Relaxed structures: AlTaO4

Hydrostatic pressure was applied to AlTaO4. The atoms and the lattice relaxed at each pressure.

AlTaO4 (Cmmm), at 3 GPa, relaxed in PBEsol (Quantum ESPRESSO):
{"group": "Cmmm", "cell": {"a": 6.363, "b": 6.475, "c": 2.976}, "sites": [["Al", "2a", 0, 0, 0], ["O", "4h", 0.1917, 0, 0.5], ["O", "4i", 0, 0.298, 0], ["Ta", "2c", 0, 0.5, 0.5]]}

AlTaO4 (Cmmm), at 6 GPa, relaxed in PBEsol (Quantum ESPRESSO):
{"group": "Cmmm", "cell": {"a": 6.339, "b": 6.437, "c": 2.968}, "sites": [["Al", "2a", 0, 0, 0], ["O", "4h", 0.1916, 0, 0.5], ["O", "4i", 0, 0.2972, 0], ["Ta", "2c", 0, 0.5, 0.5]]}

AlTaO4 (Cmmm), at 9 GPa, relaxed in PBEsol (Quantum ESPRESSO):
{"group": "Cmmm", "cell": {"a": 6.316, "b": 6.402, "c": 2.961}, "sites": [["Al", "2a", 0, 0, 0], ["O", "4h", 0.1914, 0, 0.5], ["O", "4i", 0, 0.2965, 0], ["Ta", "2c", 0, 0.5, 0.5]]}

AlTaO4 (Cmmm), at 9 GPa, relaxed in LDA (VASP):
{"group": "Cmmm", "cell": {"a": 6.282, "b": 6.352, "c": 2.947}, "sites": [["Al", "2a", 0, 0, 0], ["O", "4h", 0.191, 0, 0.5], ["O", "4i", 0, 0.2955, 0], ["Ta", "2c", 0, 0.5, 0.5]]}

AlTaO4 (Cmmm), at 9 GPa, relaxed in r2SCAN (VASP):
{"group": "Cmmm", "cell": {"a": 6.314, "b": 6.385, "c": 2.969}, "sites": [["Al", "2a", 0, 0, 0], ["O", "4h", 0.191, 0, 0.5], ["O", "4i", 0, 0.2959, 0], ["Ta", "2c", 0, 0.5, 0.5]]}
